Relaxed structures: InGaAl2Sb4

The Al and In atoms of InGaAl2Sb4 were arranged in different patterns on the sites that they share. All patterns used one cell of 16 atoms with 6 of these sites, and the atoms and the lattice relaxed.

InGaAl2Sb4 (P1), Cm order with 46% unlike pairs, relaxed in PBEsol (VASP):
16
Lattice="-1.2645 2.2003 -7.1918 0.0069 8.8175 0.0038 7.6603 4.4147 -0.0032" pbc="T T T"
Al 6.364 6.615 -7.161
Al 6.367 11.023 -7.159
Sb 1.289 6.611 -6.42
Sb 1.292 11.02 -6.418
Sb 5.12 8.819 -6.251
Sb 5.123 13.228 -6.249
Ga 5.111 4.41 -3.597
In 1.292 6.614 -3.606
Ga 5.114 8.819 -3.595
In 1.296 11.023 -3.604
Sb 3.937 6.614 -2.688
Sb 3.941 11.023 -2.686
Sb -0.097 4.409 -2.627
Sb -0.094 8.818 -2.625
Al 3.867 6.615 -0.018
Al 3.87 11.024 -0.016

InGaAl2Sb4 (P1), P1 order with 58% unlike pairs, relaxed in PBEsol (VASP):
16
Lattice="-1.2669 2.1997 -7.1971 0.0073 8.8197 0.0051 7.6541 4.4162 0.0013" pbc="T T T"
Al 6.363 6.607 -7.187
In 6.383 11.037 -7.175
Al 2.593 13.238 -7.19
Sb 1.292 11.019 -6.429
Sb 1.375 6.619 -6.273
Sb 5.066 8.751 -6.252
Sb 5.076 13.303 -6.209
Ga 5.1 4.423 -3.571
Al 1.303 6.627 -3.597
Ga 5.087 8.811 -3.593
In 1.296 11.004 -3.621
Sb -0.048 4.479 -2.779
Sb 3.846 6.611 -2.686
Sb -0.052 8.743 -2.664
Sb 3.932 11.031 -2.671
Al 3.844 6.608 -0.017

InGaAl2Sb4 (P1), P1 order with 54% unlike pairs, relaxed in PBEsol (VASP):
16
Lattice="-1.2692 2.2016 -7.2083 0.007 8.8234 0.004 7.6504 4.4178 0.0038" pbc="T T T"
Sb 1.24 6.689 -6.281
Sb 5.07 8.893 -6.26
Sb 1.331 10.952 -6.246
Sb 5.154 13.165 -6.228
Al 1.273 2.209 -3.598
Ga 5.103 4.416 -3.595
Al 1.282 6.613 -3.602
Ga 5.106 8.826 -3.598
Sb -0.002 8.821 -2.787
Sb 3.842 11.033 -2.786
Sb -0.009 4.413 -2.704
Sb 3.841 6.621 -2.709
In 3.827 2.215 -0.003
In 7.646 4.422 0.001
Al 3.839 6.614 -0.005
Al 7.651 8.824 0.004

InGaAl2Sb4 (P1), Cm order with 54% unlike pairs, relaxed in PBEsol (VASP):
16
Lattice="-1.2679 2.2008 -7.2066 0.0071 8.8198 0.0038 7.6503 4.4161 0.0023" pbc="T T T"
Al 6.373 6.615 -7.202
Al 6.376 11.025 -7.2
Sb 5.199 8.82 -6.272
Sb 5.202 13.23 -6.27
Sb 1.189 6.616 -6.235
Sb 1.192 11.026 -6.233
Al 1.253 2.204 -3.576
Al 1.256 6.613 -3.574
Ga 5.137 8.821 -3.62
Ga 5.14 13.231 -3.618
Sb 3.843 6.617 -2.821
Sb 3.847 11.027 -2.819
Sb -0.004 4.408 -2.674
Sb -0.001 8.818 -2.672
In 3.838 6.621 -0.011
In 3.841 11.031 -0.009
